Relaxed structures: Ni3Sn

In Ni3Sn, one Sn atom in 8 was replaced by Na or Rh. All runs used one cell of 32 atoms, in which the atoms and the lattice relaxed.

Na substituting for Sn in Ni3Sn (Pm-3m), 1 in 8, spin-polarized, relaxed in PBEsol (our DFT code):
{"group": "Pm-3m", "cell": {"a": 7.35}, "sites": [["Na", "1a", 0, 0, 0], ["Ni", "12i", 0, 0.2521, 0.2521], ["Ni", "12j", 0.2504, 0.2504, 0.5], ["Sn", "1b", 0.5, 0.5, 0.5], ["Sn", "3c", 0, 0.5, 0.5], ["Sn", "3d", 0, 0, 0.5]]}

Na substituting for Sn in Ni3Sn (Pm-3m), 1 in 8, spin-polarized, relaxed in HSE06 (our DFT code) (doubtful):
{"group": "Pm-3m", "cell": {"a": 7.414}, "sites": [["Na", "1a", 0, 0, 0], ["Ni", "12i", 0, 0.2537, 0.2537], ["Ni", "12j", 0.2501, 0.2501, 0.5], ["Sn", "1b", 0.5, 0.5, 0.5], ["Sn", "3c", 0, 0.5, 0.5], ["Sn", "3d", 0, 0, 0.5]]}

Rh substituting for Sn in Ni3Sn (Pm-3m), 1 in 8, relaxed in PBEsol (our DFT code):
{"group": "Pm-3m", "cell": {"a": 7.326}, "sites": [["Ni", "12i", 0, 0.2454, 0.2454], ["Ni", "12j", 0.2495, 0.2495, 0.5], ["Rh", "1a", 0, 0, 0], ["Sn", "1b", 0.5, 0.5, 0.5], ["Sn", "3c", 0, 0.5, 0.5], ["Sn", "3d", 0, 0, 0.5]]}

Rh substituting for Sn in Ni3Sn (Pm-3m), 1 in 8, relaxed in r2SCAN (our DFT code):
{"group": "Pm-3m", "cell": {"a": 7.348}, "sites": [["Ni", "12i", 0, 0.2457, 0.2457], ["Ni", "12j", 0.2496, 0.2496, 0.5], ["Rh", "1a", 0, 0, 0], ["Sn", "1b", 0.5, 0.5, 0.5], ["Sn", "3c", 0, 0.5, 0.5], ["Sn", "3d", 0, 0, 0.5]]}

Rh substituting for Sn in Ni3Sn (Pm-3m), 1 in 8, relaxed in SCAN+rVV10 (VASP):
{"group": "Pm-3m", "cell": {"a": 7.308}, "sites": [["Ni", "12i", 0, 0.2455, 0.2455], ["Ni", "12j", 0.2498, 0.2498, 0.5], ["Rh", "1a", 0, 0, 0], ["Sn", "1b", 0.5, 0.5, 0.5], ["Sn", "3c", 0, 0.5, 0.5], ["Sn", "3d", 0, 0, 0.5]]}

Rh substituting for Sn in Ni3Sn (Pm-3m), 1 in 8, relaxed in HSE06 (our DFT code):
{"group": "Pm-3m", "cell": {"a": 7.34}, "sites": [["Ni", "12i", 0, 0.2467, 0.2467], ["Ni", "12j", 0.2497, 0.2497, 0.5], ["Rh", "1a", 0, 0, 0], ["Sn", "1b", 0.5, 0.5, 0.5], ["Sn", "3c", 0, 0.5, 0.5], ["Sn", "3d", 0, 0, 0.5]]}
